Relaxed structures: MnGeO3

In MnGeO3, every Ge atom was replaced by Si, Zr or Pb. Each began in the structure of MnGeO3, and the atoms and the lattice relaxed within its symmetry.

MnGeO3 (R-3), spin-polarized, relaxed in vdW-DF2 (VASP):
{"group": "R-3", "cell": {"a": 5.169, "c": 14.7}, "sites": [["Ge", "6c", 0, 0, 0.3446], ["Mn", "6c", 0, 0, 0.1354], ["O", "18f", 0.0144, 0.3774, 0.925]]}

MnGeO3 (R-3), spin-polarized, relaxed in HSE06 (our DFT code):
{"group": "R-3", "cell": {"a": 5.008, "c": 14.384}, "sites": [["Ge", "6c", 0, 0, 0.3425], ["Mn", "6c", 0, 0, 0.1361], ["O", "18f", 0.0128, 0.3821, 0.9264]]}

MnSiO3 (R-3), spin-polarized, relaxed in vdW-DF2 (VASP):
{"group": "R-3", "cell": {"a": 4.879, "c": 14.728}, "sites": [["Mn", "6c", 0, 0, 0.135], ["O", "18f", 0.0069, 0.3829, 0.9312], ["Si", "6c", 0, 0, 0.34]]}

MnZrO3 (R-3), spin-polarized, relaxed in HSE06 (our DFT code):
{"group": "R-3", "cell": {"a": 5.425, "c": 14.439}, "sites": [["Mn", "6c", 0, 0, 0.1398], ["O", "18f", 0.015, 0.3071, 0.2538], ["Zr", "6c", 0, 0, 0.3543]]}

MnPbO3 (R-3), spin-polarized, relaxed in r2SCAN (our DFT code):
{"group": "R-3", "cell": {"a": 4.996, "c": 21.9}, "sites": [["Mn", "6c", 0, 0, 0.1667], ["O", "18f", 0, 0.6245, 0.5478], ["Pb", "6c", 0, 0, 0.3982]]}

MnPbO3 (R-3), spin-polarized, relaxed in PBEsol (our DFT code):
{"group": "R-3", "cell": {"a": 4.996, "c": 20.822}, "sites": [["Mn", "6c", 0, 0, 0.1667], ["O", "18f", 0, 0.379, 0.4499], ["Pb", "6c", 0, 0, 0.394]]}

MnSiO3 (R-3), held on the lattice of MnGeO3, spin-polarized, relaxed in HSE06 (our DFT code):
{"group": "R-3", "cell": {"a": 5.008, "c": 14.385}, "sites": [["Mn", "6c", 0, 0, 0.1297], ["O", "18f", 0.0087, 0.6194, 0.9311], ["Si", "6c", 0, 0, 0.3387]]}
